Relaxed structures: SeO2

Biaxial strain was applied to SeO2 in the (001) plane. Positive strain is tensile. The atoms and the rest of the lattice relaxed, so that the only stress is the imposed one.

SeO2 (Pmc21), -1% biaxial strain in the (001) plane, relaxed in PBE+D3(BJ) (Quantum ESPRESSO):
{"group": "Pmc2_1", "cell": {"a": 5.102, "b": 4.505, "c": 7.626}, "sites": [["O", "2a", 0, 0.2521, 0.6721], ["O", "2b", 0.5, 0.3823, 0.9661], ["O", "4c", 0.251, 0.1609, 0.3382], ["Se", "2a", 0, 0.1204, 0.8739], ["Se", "2b", 0.5, 0.2582, 0.5013]]}

SeO2 (Pmc21), +1% biaxial strain in the (001) plane, relaxed in PBE+D3(BJ) (Quantum ESPRESSO):
{"group": "Pmc2_1", "cell": {"a": 5.205, "b": 4.596, "c": 7.462}, "sites": [["O", "2a", 0, 0.2589, 0.6761], ["O", "2b", 0.5, 0.3945, 0.9606], ["O", "4c", 0.2516, 0.151, 0.3368], ["Se", "2a", 0, 0.1181, 0.8791], ["Se", "2b", 0.5, 0.255, 0.5004]]}

SeO2 (Pmc21), +2% biaxial strain in the (001) plane, relaxed in PBE+D3(BJ) (Quantum ESPRESSO):
{"group": "Pmc2_1", "cell": {"a": 5.256, "b": 4.641, "c": 7.386}, "sites": [["O", "2a", 0, 0.2617, 0.6781], ["O", "2b", 0.5, 0.4006, 0.9578], ["O", "4c", 0.252, 0.1464, 0.3362], ["Se", "2a", 0, 0.1168, 0.8815], ["Se", "2b", 0.5, 0.2534, 0.5]]}

SeO2 (Pmc21), +2% biaxial strain in the (001) plane, other dimensions held, relaxed in PBE+D3(BJ) (Quantum ESPRESSO):
{"group": "Pmc2_1", "cell": {"a": 5.256, "b": 4.641, "c": 7.538}, "sites": [["O", "2a", 0, 0.2525, 0.6772], ["O", "2b", 0.5, 0.3988, 0.9607], ["O", "4c", 0.2518, 0.1514, 0.3376], ["Se", "2a", 0, 0.1138, 0.8781], ["Se", "2b", 0.5, 0.2541, 0.4988]]}
